Orthorhombic CsLaZr2O6 from first principles

The starting structure is that of BaTiO3 (R3m), with Ba replaced by equal parts of Cs and La and Ti replaced by Zr in one ordered arrangement.

Structure relaxed by PBE in our DFT code. Also run on that structure: the hybrid HSE06 (VASP). Relaxed separately: the machine-learned potential SevenNet-l3i5 and r2SCAN (our DFT code).

Computing times, on virtual CPUs of a shared Intel Xeon (Granite Rapids) server
Method | k-points | One run
PBE (our DFT code) | 6×6×3 | 93 s on 1 CPU
r2SCAN (our DFT code) | 6×6×3 | 62 s on 1 CPU
HSE06 (VASP) | 3×3×2 | not given
SevenNet-l3i5 | n/a | under 1 s on 1 CPU
One run is the wall time to compute the 10-atom cell from scratch, at fixed geometry with those k-points, plus any analysis of its bands, orbitals and charges, which differs between methods.

A machine-learned potential finds that this structure, once disturbed, distorts and gains at least 6 meV per atom. The HSE06 k-mesh misses a band edge, which was reached by a step of 0.22 eV along the PBE bands. A review of the runs doubts the band gap from HSE06 (VASP), as the step to a band edge, which was taken from another method's bands, may not hold here.

data_CsLaZr2O6
_symmetry_space_group_name_H-M 'Amm2'
_symmetry_Int_Tables_number 38
_cell_length_a 8.403
_cell_length_b 5.941
_cell_length_c 5.999
_cell_angle_alpha 90
_cell_angle_beta 90
_cell_angle_gamma 90
loop_
_atom_site_label
_atom_site_fract_x
_atom_site_fract_y
_atom_site_fract_z
O1 0.2857 0.2551 0.2663
O2 0 0 0.5078
O3 0.5 0 0.5349
Zr1 0.2507 0 0.4973
Cs1 0 0 0.0045
La1 0.5 0 0.9509

La has 5 O at 2.50 to 2.57 Å.

At 0 K, PBE finds it unstable, with imaginary vibration at the zone centre (down to 33i cm⁻¹).

Property | PBE | HSE06 | SevenNet-l3i5 | r2SCAN
Band gap (eV) | 3.11 | 4.64 | n/a | 3.53
Formation energy (eV/atom) | −3.119 | n/a | −3.080 | −3.426
Volume per atom (Å³) | 14.97 | n/a | 15.22 | 14.68
Harmonic-mean hole mass (m_e) | 1.44 | n/a | n/a | 1.41
Highest TO phonon at Γ (cm⁻¹) | 689 | n/a | 689 | 722

In PBE the gap is indirect; the valence edge is mainly O p; the conduction edge is mainly Zr d.